Magnetic moments of TmGd2Ru (Pnma)

The starting structure is that of Tm3Ru (Pnma), with the Tm on one of its sites replaced by Gd.

VASP relaxed the atoms and the lattice in PBE+U, with PBE PAW potentials (Ru_pv, Gd, Tm_3), a 520 eV cutoff, Gaussian smearing of 0.1 eV, U = 6 eV on Gd f and 4×3×4 k-points along the computed cell's own vectors. The spins are collinear and spin–orbit coupling is left out, so no moment has an orbital part. An atom's moment is the part within a sphere round it, so the atoms' moments needn't add up to the cell's. In a test, a search of spin orders like the one below ended with antiparallel spins for three in four known antiferromagnets, and with parallel ones for seven in eight ferromagnets.

Computing times, on virtual CPUs of a shared Intel Xeon server
Method | k-points | Work | Runs | Total CPU time
PBE+U (VASP) | 4×3×4 | 1 cell of 16 atoms, relaxed | 6 | 30 h
A total includes any relaxation, mostly from another method's geometry, and further runs for band edges, spin states, other properties or references, whose cells and meshes can differ.

The 4f electrons of Tm are frozen in the core, as in Tm³⁺, so no computed moment includes theirs. By Hund's rules the free ion has 7 μB, from spin and orbit together, and a crystal's field can lower that. The PBE+U formation energy is against the pure elements, each relaxed by the same method, and has no fitted corrections. In a test on known compounds, such values lay typically 0.05 eV per atom from measured enthalpies, and over 0.18 in one case of ten. It doesn't show whether the crystal is stable against other compounds.

Net spin moment of the 16-atom cell, without the 4f electrons of Tm: PBE+U gives 58.80 μB
Formation energy: PBE+U gives −0.252 eV/atom
Volume: PBE+U gives 26.97 Å³ per atom

In PBE+U the state given has parallel spins, and no gap or one of under 0.1 eV. Its spins started with sizes of 7 μB on Gd. The crystal was first relaxed from a start with parallel spins, and two other patterns of signs were then tried at that geometry. The first state is the one given. The nearest other had antiparallel spins that cancel, and lay 8 meV per atom of Gd above it. So small a difference leaves the true order open. The relaxation kept the symmetry of the atoms and their starting spins. Any distortions of under 0.02 Å were then averaged out.

The crystal is orthorhombic, Pnma (No. 62), with a = 7.287 Å, b = 9.399 Å, c = 6.302 Å. These and the sites are of the conventional cell, and the computed one has 16 atoms.

Element | Site | Position | Spin moment in PBE+U, without the 4f electrons of Tm (μB)
Ru | 4c | 0.3842, 1/4, 0.4612 | −0.19
Gd | 8d | 0.1766, 0.0646, 0.1695 | 6.98
Tm | 4c | 0.0433, 1/4, 0.6409 | 0.05